Relaxed structures: Au9In4

Biaxial strain was applied to Au9In4 in the (001) plane. Positive strain is tensile. The atoms and the rest of the lattice relaxed, so that the only stress is the imposed one.

Au9In4 (P-43m), unstable to distortion according to a learned potential, relaxed in r2SCAN (our DFT code):
{"group": "P-43m", "cell": {"a": 9.942}, "sites": [["Au", "4e", 0.1578, 0.1578, 0.8422], ["Au", "4e", 0.3197, 0.3197, 0.3197], ["Au", "4e", 0.3911, 0.3911, 0.6089], ["Au", "6f", 0, 0, 0.3617], ["Au", "6g", 0.1422, 0.5, 0.5], ["Au", "12i", 0.0249, 0.318, 0.318], ["In", "4e", 0.1315, 0.1315, 0.1315], ["In", "12i", 0.1912, 0.1912, 0.5361]]}

Au9In4 (P-43m), unstable to distortion according to a learned potential, relaxed in PBEsol (our DFT code):
{"group": "P-43m", "cell": {"a": 9.852}, "sites": [["Au", "4e", 0.1658, 0.1658, 0.8342], ["Au", "4e", 0.324, 0.324, 0.324], ["Au", "4e", 0.3908, 0.3908, 0.6092], ["Au", "6f", 0, 0, 0.3599], ["Au", "6g", 0.1411, 0.5, 0.5], ["Au", "12i", 0.0293, 0.3166, 0.3166], ["In", "4e", 0.1264, 0.1264, 0.1264], ["In", "12i", 0.1902, 0.1902, 0.535]]}

Au9In4 (P-43m), unstable to distortion according to a learned potential, relaxed in BEEF-vdW (VASP):
{"group": "P-43m", "cell": {"a": 10.173}, "sites": [["Au", "4e", 0.1635, 0.1635, 0.8365], ["Au", "4e", 0.324, 0.324, 0.324], ["Au", "4e", 0.391, 0.391, 0.609], ["Au", "6f", 0, 0, 0.3606], ["Au", "6g", 0.1415, 0.5, 0.5], ["Au", "12i", 0.0276, 0.3175, 0.3175], ["In", "4e", 0.1279, 0.1279, 0.1279], ["In", "12i", 0.1902, 0.1902, 0.5347]]}

Au9In4 (P-43m), -1.5% biaxial strain in the (001) plane, relaxed in r2SCAN (our DFT code):
{"group": "P-42m", "cell": {"a": 9.794, "c": 10.154}, "sites": [["Au", "2g", 0, 0, 0.364], ["Au", "2h", 0.5, 0.5, 0.1404], ["Au", "4i", 0, 0.3599, 0], ["Au", "4j", 0.144, 0.5, 0.5], ["Au", "4n", 0.1586, 0.1586, 0.8423], ["Au", "4n", 0.3177, 0.3177, 0.0242], ["Au", "4n", 0.3201, 0.3201, 0.3178], ["Au", "4n", 0.3922, 0.3922, 0.612], ["Au", "8o", 0.024, 0.3171, 0.32], ["In", "4n", 0.1313, 0.1313, 0.1327], ["In", "4n", 0.1931, 0.1931, 0.5349], ["In", "8o", 0.1896, 0.4644, 0.8105]]}

Au9In4 (P-43m), -1.5% biaxial strain in the (001) plane, relaxed in PBEsol (our DFT code):
{"group": "P-42m", "cell": {"a": 9.705, "c": 10.049}, "sites": [["Au", "2g", 0, 0, 0.3621], ["Au", "2h", 0.5, 0.5, 0.1396], ["Au", "4i", 0, 0.3583, 0], ["Au", "4j", 0.1427, 0.5, 0.5], ["Au", "4n", 0.1659, 0.1659, 0.8345], ["Au", "4n", 0.3162, 0.3162, 0.0285], ["Au", "4n", 0.3239, 0.3239, 0.3226], ["Au", "4n", 0.3916, 0.3916, 0.6113], ["Au", "8o", 0.0282, 0.3162, 0.3187], ["In", "4n", 0.1263, 0.1263, 0.1284], ["In", "4n", 0.1917, 0.1917, 0.5347], ["In", "8o", 0.1891, 0.4658, 0.8114]]}

Au9In4 (P-43m), -1.5% biaxial strain in the (001) plane, relaxed in BEEF-vdW (VASP):
{"group": "P-42m", "cell": {"a": 10.02, "c": 10.382}, "sites": [["Au", "2g", 0, 0, 0.3626], ["Au", "2h", 0.5, 0.5, 0.1402], ["Au", "4i", 0, 0.3589, 0], ["Au", "4j", 0.1429, 0.5, 0.5], ["Au", "4n", 0.1648, 0.1648, 0.8359], ["Au", "4n", 0.3171, 0.3171, 0.0268], ["Au", "4n", 0.3242, 0.3242, 0.3231], ["Au", "4n", 0.3914, 0.3914, 0.6112], ["Au", "8o", 0.0271, 0.3168, 0.3191], ["In", "4n", 0.1272, 0.1272, 0.1289], ["In", "4n", 0.1915, 0.1915, 0.5342], ["In", "8o", 0.1888, 0.4665, 0.8113]]}

Au9In4 (P-43m), +1.5% biaxial strain in the (001) plane, relaxed in r2SCAN (our DFT code):
{"group": "P-42m", "cell": {"a": 10.092, "c": 9.773}, "sites": [["Au", "2g", 0, 0, 0.3597], ["Au", "2h", 0.5, 0.5, 0.1458], ["Au", "4i", 0, 0.3633, 0], ["Au", "4j", 0.1418, 0.5, 0.5], ["Au", "4n", 0.1536, 0.1536, 0.8454], ["Au", "4n", 0.3161, 0.3161, 0.3172], ["Au", "4n", 0.3195, 0.3195, 0.0207], ["Au", "4n", 0.3901, 0.3901, 0.6047], ["Au", "8o", 0.0218, 0.3194, 0.3178], ["In", "4n", 0.1348, 0.1348, 0.1341], ["In", "4n", 0.1894, 0.1894, 0.536], ["In", "8o", 0.1923, 0.4643, 0.8071]]}

Au9In4 (P-43m), +1.5% biaxial strain in the (001) plane, relaxed in PBEsol (our DFT code):
{"group": "P-42m", "cell": {"a": 10.0, "c": 9.69}, "sites": [["Au", "2g", 0, 0, 0.358], ["Au", "2h", 0.5, 0.5, 0.1434], ["Au", "4i", 0, 0.3612, 0], ["Au", "4j", 0.1404, 0.5, 0.5], ["Au", "4n", 0.1637, 0.1637, 0.8355], ["Au", "4n", 0.318, 0.318, 0.0271], ["Au", "4n", 0.3231, 0.3231, 0.3235], ["Au", "4n", 0.3902, 0.3902, 0.6071], ["Au", "8o", 0.0283, 0.3175, 0.3161], ["In", "4n", 0.1287, 0.1287, 0.1273], ["In", "4n", 0.1889, 0.1889, 0.5345], ["In", "8o", 0.1905, 0.4648, 0.8085]]}

Au9In4 (P-43m), +1.5% biaxial strain in the (001) plane, relaxed in BEEF-vdW (VASP):
{"group": "P-42m", "cell": {"a": 10.325, "c": 10.01}, "sites": [["Au", "2g", 0, 0, 0.3589], ["Au", "2h", 0.5, 0.5, 0.1439], ["Au", "4i", 0, 0.3621, 0], ["Au", "4j", 0.1414, 0.5, 0.5], ["Au", "4n", 0.1588, 0.1588, 0.8405], ["Au", "4n", 0.319, 0.319, 0.0244], ["Au", "4n", 0.3221, 0.3221, 0.3227], ["Au", "4n", 0.3908, 0.3908, 0.6067], ["Au", "8o", 0.0252, 0.3188, 0.3177], ["In", "4n", 0.1318, 0.1318, 0.1311], ["In", "4n", 0.1889, 0.1889, 0.5345], ["In", "8o", 0.1909, 0.465, 0.8085]]}

Au9In4 (P-43m), +3% biaxial strain in the (001) plane, relaxed in r2SCAN (our DFT code) (doubtful):
{"group": "P-42m", "cell": {"a": 10.241, "c": 9.583}, "sites": [["Au", "2g", 0, 0, 0.357], ["Au", "2h", 0.5, 0.5, 0.1584], ["Au", "4i", 0, 0.3649, 0], ["Au", "4j", 0.141, 0.5, 0.5], ["Au", "4n", 0.1515, 0.1515, 0.8476], ["Au", "4n", 0.3077, 0.3077, 0.3082], ["Au", "4n", 0.324, 0.324, 0.0125], ["Au", "4n", 0.3856, 0.3856, 0.5933], ["Au", "8o", 0.0177, 0.3209, 0.3173], ["In", "4n", 0.137, 0.137, 0.1355], ["In", "4n", 0.1862, 0.1862, 0.535], ["In", "8o", 0.1937, 0.4655, 0.8042]]}

Au9In4 (P-43m), +3% biaxial strain in the (001) plane, relaxed in PBEsol (our DFT code):
{"group": "P-42m", "cell": {"a": 10.148, "c": 9.504}, "sites": [["Au", "2g", 0, 0, 0.3558], ["Au", "2h", 0.5, 0.5, 0.1481], ["Au", "4i", 0, 0.3624, 0], ["Au", "4j", 0.1405, 0.5, 0.5], ["Au", "4n", 0.1599, 0.1599, 0.8387], ["Au", "4n", 0.3201, 0.3201, 0.3189], ["Au", "4n", 0.3206, 0.3206, 0.0204], ["Au", "4n", 0.389, 0.389, 0.6024], ["Au", "8o", 0.0249, 0.3186, 0.3173], ["In", "4n", 0.133, 0.133, 0.1309], ["In", "4n", 0.1872, 0.1872, 0.5333], ["In", "8o", 0.1903, 0.4656, 0.8069]]}

Au9In4 (P-43m), +3% biaxial strain in the (001) plane, relaxed in BEEF-vdW (VASP):
{"group": "P-42m", "cell": {"a": 10.478, "c": 9.83}, "sites": [["Au", "2g", 0, 0, 0.3569], ["Au", "2h", 0.5, 0.5, 0.1487], ["Au", "4i", 0, 0.3632, 0], ["Au", "4j", 0.1423, 0.5, 0.5], ["Au", "4n", 0.1538, 0.1538, 0.8447], ["Au", "4n", 0.3174, 0.3174, 0.3173], ["Au", "4n", 0.3211, 0.3211, 0.0179], ["Au", "4n", 0.3897, 0.3897, 0.6019], ["Au", "8o", 0.0207, 0.3206, 0.3191], ["In", "4n", 0.1367, 0.1367, 0.136], ["In", "4n", 0.1874, 0.1874, 0.5341], ["In", "8o", 0.1912, 0.4658, 0.8071]]}

Au9In4 (P-43m), +3% biaxial strain in the (001) plane, other dimensions held, relaxed in r2SCAN (our DFT code):
{"group": "P-42m", "cell": {"a": 10.241, "c": 9.943}, "sites": [["Au", "2g", 0, 0, 0.3615], ["Au", "2h", 0.5, 0.5, 0.1477], ["Au", "4i", 0, 0.3653, 0], ["Au", "4j", 0.142, 0.5, 0.5], ["Au", "4n", 0.1463, 0.1463, 0.8526], ["Au", "4n", 0.3025, 0.3025, 0.3085], ["Au", "4n", 0.32, 0.32, 0.0152], ["Au", "4n", 0.3913, 0.3913, 0.5996], ["Au", "8o", 0.0134, 0.3233, 0.3162], ["In", "4n", 0.1374, 0.1374, 0.1377], ["In", "4n", 0.1902, 0.1902, 0.5381], ["In", "8o", 0.1974, 0.4649, 0.805]]}

Au9In4 (P-43m), +3% biaxial strain in the (001) plane, other dimensions held, relaxed in PBEsol (our DFT code):
{"group": "P-42m", "cell": {"a": 10.148, "c": 9.852}, "sites": [["Au", "2g", 0, 0, 0.3591], ["Au", "2h", 0.5, 0.5, 0.1432], ["Au", "4i", 0, 0.3624, 0], ["Au", "4j", 0.14, 0.5, 0.5], ["Au", "4n", 0.1574, 0.1574, 0.8415], ["Au", "4n", 0.3187, 0.3187, 0.0247], ["Au", "4n", 0.3215, 0.3215, 0.3223], ["Au", "4n", 0.3913, 0.3913, 0.6053], ["Au", "8o", 0.0252, 0.3188, 0.3167], ["In", "4n", 0.1334, 0.1334, 0.1322], ["In", "4n", 0.1894, 0.1894, 0.5352], ["In", "8o", 0.1918, 0.4642, 0.8076]]}

Au9In4 (P-43m), +3% biaxial strain in the (001) plane, other dimensions held, relaxed in BEEF-vdW (VASP):
{"group": "P-42m", "cell": {"a": 10.478, "c": 10.172}, "sites": [["Au", "2g", 0, 0, 0.3603], ["Au", "2h", 0.5, 0.5, 0.1448], ["Au", "4i", 0, 0.3637, 0], ["Au", "4j", 0.1417, 0.5, 0.5], ["Au", "4n", 0.1485, 0.1485, 0.8508], ["Au", "4n", 0.3164, 0.3164, 0.3182], ["Au", "4n", 0.3202, 0.3202, 0.0196], ["Au", "4n", 0.3925, 0.3925, 0.6036], ["Au", "8o", 0.0191, 0.321, 0.3185], ["In", "4n", 0.1392, 0.1392, 0.1389], ["In", "4n", 0.1899, 0.1899, 0.5363], ["In", "8o", 0.1932, 0.4641, 0.8071]]}
